Relaxed structures: TiMo2ReS8

In TiMo2ReS8, a fraction x of the Mo atoms was replaced by W. Every composition used one cell of 12 atoms with 2 of these sites, and the atoms and the lattice relaxed.

TiMoWReS8 (Pmm2), relaxed in PBE+D3(BJ):
{"group": "Pmm2", "cell": {"a": 3.186, "b": 11.691, "c": 5.517}, "sites": [["Mo", "1a", 0, 0, 0.3366], ["Re", "1d", 0.5, 0.5, 0.162], ["S", "2g", 0, 0.1328, 0.6676], ["S", "2g", 0, 0.3691, 0.3314], ["S", "2h", 0.5, 0.1304, 0.1685], ["S", "2h", 0.5, 0.3658, 0.8353], ["Ti", "1c", 0.5, 0, 0.8239], ["W", "1b", 0, 0.5, 0.6718]]}
